Trigonal Ag7In6 from first principles

The starting structure is a calculated one from the Alexandria database (agm003213629).

How was it computed?
Our DFT code relaxed the cell in r2SCAN, with our DFT code's soft PAW datasets, plane waves to 500 eV, Gaussian smearing of 0.1 eV. That geometry also served for the hybrid HSE12 (our DFT code). A copy was also relaxed with PBEsol (our DFT code) and the machine-learned potential MACE-MPA-0.

Computing times, on virtual CPUs of a shared AMD EPYC server
Method | k-points | One run
r2SCAN (our DFT code) | 7×7×7 | 1.9 min on 1 CPU
r2SCAN (VASP) | 7×7×7 | not given
PBEsol (our DFT code) | 7×7×7 | 83 s on 1 CPU
r2SCAN+D4 (our DFT code) | 7×7×7 | 73 s on 1 CPU
HSE06 (our DFT code) | 7×7×7 | 69 s on 16 CPUs
HSE12 (our DFT code) | 7×7×7 | 68 s on 16 CPUs
MACE-MPA-0 | n/a | under 1 s on 1 CPU
One run is the wall time to compute the 13-atom cell from scratch, at fixed geometry with those k-points, plus any analysis of its bands, orbitals and charges, which differs between methods.

HSE12 tends to make a metal's bands too wide and its moments too large, so a GGA is often nearer to measurement. HSE12 is a refit of the screened hybrid HSE06, with more exact exchange. The density of states is a broadened average over interpolated bands, and can be 20% or more from the value at the Fermi level itself.

Where are the atoms?
data_Ag7In6
_symmetry_space_group_name_H-M 'R-3m'
_symmetry_Int_Tables_number 166
_cell_length_a 5.714
_cell_length_b 5.714
_cell_length_c 28.517
_cell_angle_alpha 90
_cell_angle_beta 90
_cell_angle_gamma 120
loop_
_atom_site_label
_atom_site_fract_x
_atom_site_fract_y
_atom_site_fract_z
Ag1 0 0 0
Ag2 0.3335 0.1667 0.0806
In1 0 0 0.1673
In2 0 0 0.3419
In3 0 0 0.448

What does the calculation predict?
Property | Method and value
Formation energy (eV/atom) | r2SCAN gives −0.007, PBEsol gives −0.024, MACE-MPA-0 gives −0.014
Volume per atom (Å³) | r2SCAN gives 20.67, PBEsol gives 20.01, MACE-MPA-0 gives 21.54
Bulk modulus (GPa) | PBEsol gives 78
Density of states within 0.4 eV of E_F (states/eV per atom) | r2SCAN gives 0.33, PBEsol gives 0.33, HSE12 gives 0.29
Highest phonon at Γ (cm⁻¹) | PBEsol gives 204, MACE-MPA-0 gives 166

It has no band gap in r2SCAN. It has none in HSE06 or HSE12 either. With 9×9×9 k-points in place of 7×7×7, r2SCAN gives a density of states within 0.4 eV of E_F of 0.29 states/eV per atom.

What is known of its stability?
At 0 K, PBEsol finds no imaginary vibration at the zone centre, though MACE-MPA-0 finds almost no stiffness against one strain.